H4FeNiO4 (P2/m)

The starting structure is that of H2NiO2 (P-3m1), with half of the Ni replaced by Fe in one ordered arrangement.

How was it computed?
Our DFT code relaxed the cell in rVV10, with our DFT code's soft PAW datasets, plane waves to 420 eV, Gaussian smearing of 0.1 eV. That geometry also served for the hybrid HSE06 (our DFT code) and r2SCAN+rVV10 (our DFT code).

Computing times, on virtual CPUs of a shared Intel Xeon (Granite Rapids) server
Method | k-points | One run
rVV10 (our DFT code) | 7×9×5 | 2.1 min on 2 CPUs
r2SCAN+rVV10 (our DFT code) | 7×9×5 | 3.9 min on 2 CPUs
HSE06 (our DFT code) | 4×5×3 | 8.9 min on 1 CPU
One run is the wall time to compute the 10-atom cell from scratch, at fixed geometry with those k-points, plus any analysis of its bands, orbitals and charges, which differs between methods.

Bulk H4FeNiO4 was computed with parallel spins. At its relaxed geometry under rVV10, the lower of two antiparallel starts ends within 15 meV per magnetic atom, so the true order is left open. The geometry comes from the rVV10 functional, which tends to make lattice constants too large, by up to about 3%.

Where are the atoms?
data_H4FeNiO4
_symmetry_space_group_name_H-M 'P2/m'
_symmetry_Int_Tables_number 10
_cell_length_a 4.524
_cell_length_b 3.235
_cell_length_c 5.606
_cell_angle_alpha 90
_cell_angle_beta 90.14
_cell_angle_gamma 90
loop_
_atom_site_label
_atom_site_fract_x
_atom_site_fract_y
_atom_site_fract_z
H1 0.5571 0 0.174
H2 0.4391 0.5 0.3388
O1 0.7728 0 0.1711
O2 0.2233 0.5 0.3371
Fe1 0 0.5 0
Ni1 0 0 0.5

What does the calculation predict?
Property | Method and value
Band gap (eV) | rVV10 gives 0.07, HSE06 gives 2.59, r2SCAN+rVV10 gives 0.59
Formation energy (eV/atom) | rVV10 gives −0.964
Spin moment per atom (μB) | rVV10 gives 0.60, HSE06 gives 0.60, r2SCAN+rVV10 gives 0.60
Volume per atom (Å³) | rVV10 gives 8.20

The rVV10 gap is so narrow that the bands may be crossed or inverted. Local-orbital LDA in the program SIESTA disagrees on the volume per atom, giving 7.04 Å³.